Relaxed structures: LiScPdSn

One point defect at a time was put into LiScPdSn: Sc-on-Li antisite; Sc vacancy; Sn vacancy. The perfect cell has 32 atoms. Its lattice was held, and the atoms relaxed.

LiScPdSn (F-43m), relaxed in LDA (GPAW):
{"group": "F-43m", "cell": {"a": 6.371}, "sites": [["Li", "4a", 0, 0, 0], ["Pd", "4b", 0, 0, 0.5], ["Sc", "4d", 0.25, 0.25, 0.75], ["Sn", "4c", 0.25, 0.25, 0.25]]}

A neutral Sc-on-Li antisite in LiScPdSn (F-43m), 32-atom cell, spin-polarized, relaxed in r2SCAN (our DFT code):
{"group": "F-43m", "cell": {"a": 12.989}, "sites": [["Li", "4b", 0, 0, 0.5], ["Li", "24g", 0.0007, 0.25, 0.75], ["Pd", "4c", 0.25, 0.25, 0.25], ["Pd", "4d", 0.25, 0.25, 0.75], ["Pd", "24f", 0, 0, 0.249], ["Sc", "4a", 0, 0, 0], ["Sc", "16e", 0.1236, 0.1236, 0.6236], ["Sc", "16e", 0.1287, 0.1287, 0.1287], ["Sn", "16e", 0.1241, 0.1241, 0.3759], ["Sn", "16e", 0.1274, 0.1274, 0.8726]]}

A neutral Sc-on-Li antisite in LiScPdSn (F-43m), 32-atom cell, spin-polarized, relaxed in PBEsol (our DFT code) (doubtful):
{"group": "F-43m", "cell": {"a": 12.887}, "sites": [["Li", "4b", 0, 0, 0.5], ["Li", "24g", 0.0003, 0.25, 0.75], ["Pd", "4c", 0.25, 0.25, 0.25], ["Pd", "4d", 0.25, 0.25, 0.75], ["Pd", "24f", 0, 0, 0.2486], ["Sc", "4a", 0, 0, 0], ["Sc", "16e", 0.1237, 0.1237, 0.6237], ["Sc", "16e", 0.1285, 0.1285, 0.1285], ["Sn", "16e", 0.1242, 0.1242, 0.3758], ["Sn", "16e", 0.1274, 0.1274, 0.8726]]}

A neutral Sc vacancy in LiScPdSn (F-43m), 32-atom cell, relaxed in r2SCAN (our DFT code):
{"group": "F-43m", "cell": {"a": 12.989}, "sites": [["Li", "16e", 0.123, 0.123, 0.123], ["Li", "16e", 0.1706, 0.1706, 0.6706], ["Pd", "16e", 0.1223, 0.1223, 0.8777], ["Pd", "16e", 0.1259, 0.1259, 0.3741], ["Sc", "4c", 0.25, 0.25, 0.25], ["Sc", "24f", 0, 0, 0.2593], ["Sn", "4a", 0, 0, 0], ["Sn", "4b", 0, 0, 0.5], ["Sn", "24g", 0.0044, 0.25, 0.25]]}

A neutral Sc vacancy in LiScPdSn (F-43m), 32-atom cell, relaxed in PBEsol (our DFT code):
{"group": "F-43m", "cell": {"a": 12.887}, "sites": [["Li", "16e", 0.1231, 0.1231, 0.1231], ["Li", "16e", 0.1699, 0.1699, 0.6699], ["Pd", "16e", 0.1225, 0.1225, 0.8775], ["Pd", "16e", 0.1259, 0.1259, 0.3741], ["Sc", "4c", 0.25, 0.25, 0.25], ["Sc", "24f", 0, 0, 0.2589], ["Sn", "4a", 0, 0, 0], ["Sn", "4b", 0, 0, 0.5], ["Sn", "24g", 0.0044, 0.25, 0.25]]}

A neutral Sn vacancy in LiScPdSn (F-43m), 32-atom cell, relaxed in r2SCAN (our DFT code):
{"group": "F-43m", "cell": {"a": 12.989}, "sites": [["Li", "16e", 0.1134, 0.1134, 0.1134], ["Li", "16e", 0.1254, 0.1254, 0.6254], ["Pd", "16e", 0.1239, 0.1239, 0.3761], ["Pd", "16e", 0.1269, 0.1269, 0.8731], ["Sc", "4c", 0.25, 0.25, 0.25], ["Sc", "4d", 0.25, 0.25, 0.75], ["Sc", "24f", 0, 0, 0.2532], ["Sn", "4b", 0, 0, 0.5], ["Sn", "24g", 0.0025, 0.25, 0.25]]}

A neutral Sn vacancy in LiScPdSn (F-43m), 32-atom cell, relaxed in PBEsol (our DFT code):
{"group": "F-43m", "cell": {"a": 12.887}, "sites": [["Li", "16e", 0.114, 0.114, 0.114], ["Li", "16e", 0.1252, 0.1252, 0.6252], ["Pd", "16e", 0.1239, 0.1239, 0.3761], ["Pd", "16e", 0.1269, 0.1269, 0.8731], ["Sc", "4c", 0.25, 0.25, 0.25], ["Sc", "4d", 0.25, 0.25, 0.75], ["Sc", "24f", 0, 0, 0.2526], ["Sn", "4b", 0, 0, 0.5], ["Sn", "24g", 0.0026, 0.25, 0.25]]}

A neutral Sn vacancy in LiScPdSn (F-43m), 32-atom cell, relaxed in LDA (GPAW):
{"group": "F-43m", "cell": {"a": 12.743}, "sites": [["Li", "16e", 0.1138, 0.1138, 0.1138], ["Li", "16e", 0.1251, 0.1251, 0.6251], ["Pd", "16e", 0.1239, 0.1239, 0.3761], ["Pd", "16e", 0.1268, 0.1268, 0.8732], ["Sc", "4c", 0.25, 0.25, 0.25], ["Sc", "4d", 0.25, 0.25, 0.75], ["Sc", "24f", 0, 0, 0.2523], ["Sn", "4b", 0, 0, 0.5], ["Sn", "24g", 0.0026, 0.25, 0.25]]}
